Relaxed structures: SrWO4

In SrWO4 at 6 GPa, every Sr atom was replaced by Ca, Ba or Pb. Each began in the structure of SrWO4, and the atoms and the lattice relaxed at 6 GPa within its symmetry.

SrWO4 (I41/a), at 6 GPa, relaxed in r2SCAN:
{"group": "I4_1/a", "origin": 2, "cell": {"a": 5.328, "c": 11.565}, "sites": [["O", "16f", 0.1508, 0.0159, 0.2102], ["Sr", "4b", 0, 0.25, 0.625], ["W", "4a", 0, 0.25, 0.125]]}

CaWO4 (I41/a), at 6 GPa, relaxed in r2SCAN:
{"group": "I4_1/a", "origin": 2, "cell": {"a": 5.151, "c": 11.048}, "sites": [["Ca", "4b", 0, 0.25, 0.625], ["O", "16f", 0.1617, 0.0088, 0.2131], ["W", "4a", 0, 0.25, 0.125]]}

CaWO4 (I41/a), at 6 GPa, relaxed in PBE:
{"group": "I4_1/a", "origin": 2, "cell": {"a": 5.197, "c": 11.19}, "sites": [["Ca", "4b", 0, 0.25, 0.625], ["O", "16f", 0.1585, 0.0074, 0.2125], ["W", "4a", 0, 0.25, 0.125]]}

BaWO4 (I41/a), at 6 GPa, relaxed in r2SCAN:
{"group": "I4_1/a", "origin": 2, "cell": {"a": 5.531, "c": 12.192}, "sites": [["Ba", "4b", 0, 0.25, 0.625], ["O", "16f", 0.1381, 0.0227, 0.2068], ["W", "4a", 0, 0.25, 0.125]]}

BaWO4 (I41/a), at 6 GPa, relaxed in PBE:
{"group": "I4_1/a", "origin": 2, "cell": {"a": 5.555, "c": 12.354}, "sites": [["Ba", "4b", 0, 0.25, 0.625], ["O", "16f", 0.1349, 0.0196, 0.2061], ["W", "4a", 0, 0.25, 0.125]]}

PbWO4 (I41/a), at 6 GPa, relaxed in r2SCAN:
{"group": "I4_1/a", "origin": 2, "cell": {"a": 5.386, "c": 11.634}, "sites": [["O", "16f", 0.1513, 0.0199, 0.21], ["Pb", "4b", 0, 0.25, 0.625], ["W", "4a", 0, 0.25, 0.125]]}

PbWO4 (I41/a), at 6 GPa, relaxed in PBE:
{"group": "I4_1/a", "origin": 2, "cell": {"a": 5.428, "c": 11.823}, "sites": [["O", "16f", 0.1483, 0.0181, 0.2091], ["Pb", "4b", 0, 0.25, 0.625], ["W", "4a", 0, 0.25, 0.125]]}
